Relaxed structures: SnPtS2Se2

In SnPtS2Se2, every Sn atom was replaced by Ti, Zr or Hf. Each began in the structure of SnPtS2Se2, and the atoms and the lattice relaxed within its symmetry.

HfPtS2Se2 (P-3m1), relaxed in PBE+D3(BJ) (VASP) (doubtful):
{"group": "P-3m1", "cell": {"a": 3.626, "c": 10.914}, "sites": [["Hf", "1b", 0, 0, 0.5], ["Pt", "1a", 0, 0, 0], ["S", "2d", "1/3", "2/3", 0.1083], ["Se", "2d", "1/3", "2/3", 0.6488]]}

TiPtS2Se2 (P-3m1), held on the lattice of SnPtS2Se2, relaxed in PBE+D3(BJ) (VASP):
{"group": "P-3m1", "cell": {"a": 3.692, "c": 10.82}, "sites": [["Pt", "1a", 0, 0, 0], ["S", "2d", "1/3", "2/3", 0.107], ["Se", "2d", "1/3", "2/3", 0.6367], ["Ti", "1b", 0, 0, 0.5]]}
